Relaxed structures: In

Hydrostatic pressure was applied to In. The atoms and the lattice relaxed at each pressure.

In (I4/mmm), at 0.5 GPa, relaxed in PBEsol (our DFT code) (doubtful: the cell's symmetry or starting geometry may have kept it from a lower structure):
{"group": "I4/mmm", "cell": {"a": 3.36, "c": 4.485}, "sites": [["In", "2a", 0, 0, 0]]}

In (I4/mmm), at 0.5 GPa, relaxed in PBE (VASP) (doubtful: the cell's symmetry or starting geometry may have kept it from a lower structure):
{"group": "I4/mmm", "cell": {"a": 3.447, "c": 4.57}, "sites": [["In", "2a", 0, 0, 0]]}

In (I4/mmm), at 0.5 GPa, relaxed in r2SCAN (our DFT code) (doubtful: the cell's symmetry or starting geometry may have kept it from a lower structure):
{"group": "I4/mmm", "cell": {"a": 3.369, "c": 4.576}, "sites": [["In", "2a", 0, 0, 0]]}

In (I4/mmm), at 1 GPa, relaxed in PBE (VASP) (doubtful: the cell's symmetry or starting geometry may have kept it from a lower structure):
{"group": "I4/mmm", "cell": {"a": 3.432, "c": 4.552}, "sites": [["In", "2a", 0, 0, 0]]}

In (I4/mmm), at 1 GPa, relaxed in r2SCAN (our DFT code) (doubtful: the cell's symmetry or starting geometry may have kept it from a lower structure):
{"group": "I4/mmm", "cell": {"a": 3.343, "c": 4.591}, "sites": [["In", "2a", 0, 0, 0]]}

In (I4/mmm), at 1.5 GPa, relaxed in PBEsol (our DFT code) (doubtful: the cell's symmetry or starting geometry may have kept it from a lower structure):
{"group": "I4/mmm", "cell": {"a": 3.325, "c": 4.485}, "sites": [["In", "2a", 0, 0, 0]]}

In (I4/mmm), at 1.5 GPa, relaxed in PBE (VASP) (doubtful: the cell's symmetry or starting geometry may have kept it from a lower structure):
{"group": "I4/mmm", "cell": {"a": 3.418, "c": 4.536}, "sites": [["In", "2a", 0, 0, 0]]}
